Relaxed structures: SnSSe

Sheets with different numbers of layers were taken from layered SnSSe, stacked as in the bulk. Each sheet stands free in vacuum, and its atoms and in-plane lattice relaxed.

SnSSe (P21/m), relaxed in PBE+D3(BJ) (GPAW):
{"group": "P2_1/m", "cell": {"a": 8.792, "b": 3.75, "c": 8.798, "beta": 95.04}, "sites": [["S", "2e", 0.0789, 0.75, 0.6664], ["S", "2e", 0.1672, 0.75, 0.0901], ["Se", "2e", 0.3419, 0.25, 0.4316], ["Se", "2e", 0.4022, 0.25, 0.8258], ["Sn", "2e", 0.1226, 0.75, 0.3764], ["Sn", "2e", 0.3735, 0.25, 0.1276]]}

A sheet of SnSSe (P21/m), 1 layer, relaxed in PBE+D3(BJ) (GPAW):
12
Lattice="3.7439 0 0 0 12.9216 0 0 0 16.2587" pbc="T T F"
Se 0.936 5.88 6.423
Se 2.808 9.23 6.491
S 2.808 2.626 6.692
S 0.936 12.428 6.754
Sn 2.808 4.818 8.062
Sn 0.936 8.049 8.061
Sn 0.936 1.644 8.197
Sn 2.808 11.336 8.197
S 2.808 6.956 9.505
S 0.936 3.837 9.567
Se 2.808 0.582 9.836
Se 0.936 10.154 9.768

A sheet of SnSSe (P21/m), 2 layers, relaxed in PBE+D3(BJ) (GPAW):
24
Lattice="3.7477 0 0 0 12.9453 0 0 0 22.2094" pbc="T T F"
Se 0.937 5.898 6.44
Se 2.811 9.222 6.494
S 2.811 2.657 6.658
S 0.937 12.44 6.713
Sn 0.937 1.651 8.135
Sn 2.811 4.835 8.077
Sn 0.937 8.056 8.086
Sn 2.811 11.346 8.16
S 2.811 6.962 9.533
S 0.937 3.829 9.555
Se 2.811 0.59 9.769
Se 0.937 10.179 9.751
Se 0.937 12.359 12.44
Se 2.811 2.77 12.459
S 0.937 5.987 12.677
S 2.811 9.12 12.654
Sn 0.937 1.603 14.049
Sn 2.811 4.893 14.123
Sn 0.937 8.114 14.133
Sn 2.811 11.299 14.074
S 2.811 0.51 15.496
S 0.937 10.292 15.552
Se 0.937 3.727 15.715
Se 2.811 7.051 15.769
